Relaxed structures: In3Ga2As3Sb2

Films of In3Ga2As3Sb2 with (100) faces were cut to different thicknesses. Each has the bulk's composition, and bare surfaces. Indices refer to the conventional cell of the ordered crystal (Imm2). On the tetragonal axes of the simpler crystal in which Ga and In aren't told apart, (100) is of the type {100}. The in-plane lattice was held at the bulk's, and all atoms relaxed.

The (100) surface of In3Ga2As3Sb2 (Imm2), 4.3 Å film, relaxed in r2SCAN:
20
Lattice="4.3376 0 0 0 30.5635 0 0 0 15.1556" pbc="T T F"
Sb 2.169 21.11 5.831
Sb 2.169 2.712 6.054
As 2.169 15.298 6.261
As 2.169 8.932 6.401
As 2.169 27.211 6.652
In 0 14.109 7.126
In 0 19.966 7.138
Ga 0 1.674 7.172
In 0 7.925 7.488
Ga 0 26.24 7.487
Ga 2.169 10.958 7.668
In 2.169 23.207 7.668
In 2.169 4.684 8.018
Ga 2.169 16.956 7.984
In 2.169 29.39 8.03
As 0 11.929 8.504
As 0 24.213 8.755
As 0 0.016 8.895
Sb 0 17.994 9.102
Sb 0 5.828 9.324

The (100) surface of In3Ga2As3Sb2 (Imm2), 4.3 Å film, relaxed in PBEsol:
20
Lattice="4.3283 0 0 0 30.3478 0 0 0 15.1556" pbc="T T F"
Sb 2.164 20.96 5.842
Sb 2.164 2.678 6.055
As 2.164 15.175 6.231
As 2.164 8.876 6.382
As 2.164 27.024 6.612
In 0 14.008 7.135
Ga 0 1.662 7.196
In 0 19.83 7.154
In 0 7.877 7.48
Ga 0 26.063 7.472
Ga 2.164 10.889 7.684
In 2.164 23.051 7.675
In 2.164 4.656 8.002
Ga 2.164 16.836 7.96
In 2.164 29.182 8.021
As 0 11.85 8.544
As 0 24.049 8.774
As 0 0.001 8.925
Sb 0 17.852 9.101
Sb 0 5.786 9.314

The (100) surface of In3Ga2As3Sb2 (Imm2), 6.5 Å film, relaxed in r2SCAN:
30
Lattice="4.3376 0 0 0 30.5635 0 0 0 17.3112" pbc="T T F"
Sb 2.169 2.702 6.131
Sb 2.169 21.655 6.058
As 2.169 27.386 6.303
As 2.169 9.525 6.383
As 2.169 15.307 6.383
In 0 20.113 6.816
Ga 0 1.449 6.949
In 0 8.132 6.872
In 0 13.928 6.906
Ga 0 26.277 6.961
In 2.169 4.092 8.656
Sb 0 5.914 8.656
Ga 2.169 10.558 8.656
As 0 11.935 8.656
Ga 2.169 16.352 8.656
Sb 0 17.959 8.656
In 2.169 22.904 8.656
As 0 24.497 8.656
In 2.169 28.679 8.656
As 0 30.258 8.656
Ga 0 1.449 10.362
In 0 8.132 10.439
In 0 13.928 10.405
Ga 0 26.277 10.35
In 0 20.113 10.496
As 2.169 9.525 10.928
As 2.169 15.307 10.929
As 2.169 27.386 11.009
Sb 2.169 2.702 11.181
Sb 2.169 21.655 11.254

The (100) surface of In3Ga2As3Sb2 (Imm2), 6.5 Å film, relaxed in PBEsol:
30
Lattice="4.3283 0 0 0 30.3478 0 0 0 17.3112" pbc="T T F"
Sb 2.164 2.702 6.132
Sb 2.164 21.508 6.063
As 2.164 27.204 6.298
As 2.164 9.464 6.376
As 2.164 15.208 6.376
In 0 19.979 6.842
In 0 8.076 6.891
In 0 13.835 6.924
Ga 0 1.453 6.963
Ga 0 26.098 6.974
In 2.164 4.047 8.656
Sb 0 5.861 8.656
Ga 2.164 10.46 8.656
As 0 11.835 8.656
Ga 2.164 16.214 8.656
Sb 0 17.819 8.656
In 2.164 22.72 8.656
As 0 24.306 8.656
In 2.164 28.458 8.656
As 0 30.033 8.656
Ga 0 1.453 10.348
Ga 0 26.098 10.338
In 0 8.076 10.42
In 0 13.835 10.387
In 0 19.979 10.469
As 2.164 9.464 10.935
As 2.164 15.208 10.935
As 2.164 27.204 11.013
Sb 2.164 2.702 11.179
Sb 2.164 21.508 11.249

The (100) surface of In3Ga2As3Sb2 (Imm2), 8.6 Å film, relaxed in r2SCAN:
40
Lattice="4.3376 0 0 0 30.5635 0 0 0 19.4669" pbc="T T F"
Sb 2.169 2.459 6.083
As 2.169 9.543 6.149
Sb 2.169 21.805 6.144
As 2.169 15.366 6.246
As 2.169 27.355 6.564
In 0 8.207 6.766
In 0 14.04 6.892
In 0 20.294 6.987
Ga 0 1.388 7.146
Ga 0 26.319 7.345
In 2.169 4.212 8.324
Ga 2.169 10.654 8.342
Ga 2.169 16.513 8.42
Sb 0 5.986 8.461
As 0 11.979 8.486
Sb 0 18.052 8.66
In 2.169 23.021 8.714
In 2.169 28.811 8.784
As 0 24.556 9.031
As 0 30.356 8.978
As 2.169 9.275 10.436
As 2.169 15.075 10.488
In 0 13.529 10.683
Sb 2.169 2.77 10.807
In 0 7.739 10.753
Ga 0 1.231 11.046
Sb 2.169 21.267 11.006
As 2.169 27.261 10.981
In 0 19.494 11.143
Ga 0 25.935 11.125
Ga 2.169 11.038 12.122
Ga 2.169 16.669 12.32
In 2.169 5.013 12.48
In 2.169 29.322 12.575
In 2.169 23.488 12.701
As 0 12.073 12.903
As 0 0.084 13.221
Sb 0 6.523 13.323
As 0 24.825 13.317
Sb 0 17.741 13.384

The (100) surface of In3Ga2As3Sb2 (Imm2), 8.6 Å film, relaxed in PBEsol:
40
Lattice="4.3283 0 0 0 30.3478 0 0 0 19.4669" pbc="T T F"
Sb 2.164 2.453 6.077
Sb 2.164 21.652 6.149
As 2.164 9.471 6.151
As 2.164 15.258 6.24
As 2.164 27.176 6.557
In 0 8.147 6.803
In 0 13.947 6.924
In 0 20.163 7.023
Ga 0 1.397 7.157
Ga 0 26.148 7.356
In 2.164 4.173 8.324
Ga 2.164 10.568 8.346
Ga 2.164 16.393 8.417
Sb 0 5.931 8.484
As 0 11.882 8.502
Sb 0 17.919 8.677
In 2.164 22.851 8.711
In 2.164 28.607 8.783
As 0 24.374 9.032
As 0 30.143 8.986
As 2.164 9.2 10.435
As 2.164 14.969 10.481
In 0 13.433 10.683
Sb 2.164 2.746 10.79
In 0 7.678 10.756
Sb 2.164 21.105 10.983
As 2.164 27.056 10.965
Ga 0 1.219 11.05
In 0 19.346 11.143
Ga 0 25.742 11.12
Ga 2.164 10.974 12.111
Ga 2.164 16.57 12.309
In 2.164 4.989 12.444
In 2.164 29.121 12.543
In 2.164 23.321 12.664
As 0 12.002 12.91
As 0 0.084 13.226
Sb 0 6.478 13.318
As 0 24.644 13.316
Sb 0 17.627 13.39
